Relaxed structures: CuS2

One point defect at a time was put into CuS2: S vacancy; Cu vacancy; O interstitial. The perfect cell has 24 atoms. Its lattice was held, and the atoms relaxed.

A neutral O interstitial in CuS2 (Pa-3), 24-atom cell, relaxed in PBE (VASP):
25
Lattice="5.8219 0 5.8229 -5.8224 5.8224 -0.0005 -5.8229 0 5.8219" pbc="T T T"
Cu -2.894 2.328 1.469
Cu -5.815 5.221 1.454
S -3.509 4.775 2.047
S -2.301 1.774 3.729
S -6.384 4.588 3.792
Cu 0.019 2.312 4.318
Cu -8.715 5.245 4.322
Cu -2.934 5.232 4.385
Cu -5.726 2.388 4.54
S -3.481 2.965 4.884
S -5.238 5.797 4.963
S -0.437 2.969 6.534
S -2.373 0.029 6.584
S -6.467 2.99 6.794
S -2.272 5.782 6.758
Cu -3.161 2.323 6.995
Cu -5.823 5.328 7.272
S 0.655 1.792 7.757
S -5.298 1.743 7.898
S -3.526 4.663 7.883
O -2.061 2.041 8.595
S -6.421 4.768 9.558
S -2.218 1.686 10.061
S 0.597 0.087 10.74
S -3.568 2.983 10.879
